AuIn2Sn2Sb (R3m)

The starting structure is that of AuIn2 (Fm-3m), with 1/2 of the Au replaced by Sb and 1/2 of the In replaced by Sn in one ordered arrangement.

Method
VASP relaxed the cell in r2SCAN, with PBE PAW potentials (In_d, Sn_d, Sb, Au), a 450 eV cutoff, Gaussian smearing of 0.1 eV. A copy was also relaxed with PBEsol (VASP) and the machine-learned potential PET-MAD-S 1.6.

Computing times, on virtual CPUs of a shared Intel Xeon server
Method | k-points | One run
r2SCAN (VASP) | 9×9×9 | not given
r2SCAN (GPAW) | 9×9×9 | 15 min on 8 CPUs
PBEsol (VASP) | 9×9×9 | not given
TPSS (VASP) | 9×9×9 | not given
PET-MAD-S 1.6 | n/a | under 1 s on 1 CPU
One run is the wall time to compute the 6-atom cell from scratch, at fixed geometry with those k-points, plus any analysis of its bands, orbitals and charges, which differs between methods.

A machine-learned potential finds that this structure, once disturbed, distorts and gains at least 17 meV per atom. The density of states is a broadened average over interpolated bands, and can be 20% or more from the value at the Fermi level itself.

Structure
The crystal is trigonal (R3m). Its primitive cell in extended XYZ format, in Å:
6
Lattice="4.5212 0 0 2.2606 3.9155 0 -2.2606 1.3052 9.3946" pbc="T T T"
In 0 2.61 7.768
In 2.261 3.915 3.508
Sn 2.261 1.305 5.796
Sn 4.521 2.61 1.846
Sb 2.261 1.305 9.154
Au 0 2.61 4.809

Properties
Method | Formation energy (eV/atom) | Volume per atom (Å³) | Bulk modulus (GPa) | Density of states at E_F (states/eV per atom)
r2SCAN | −0.023 | 27.72 | n/a | 0.39
PBEsol | −0.051 | 26.94 | n/a | 0.42
PET-MAD-S 1.6 | −0.024 | 27.47 | 52 | n/a

It has no band gap in r2SCAN.

Stability
At 0 K, PET-MAD-S 1.6 finds no imaginary vibration in a supercell of 24 atoms.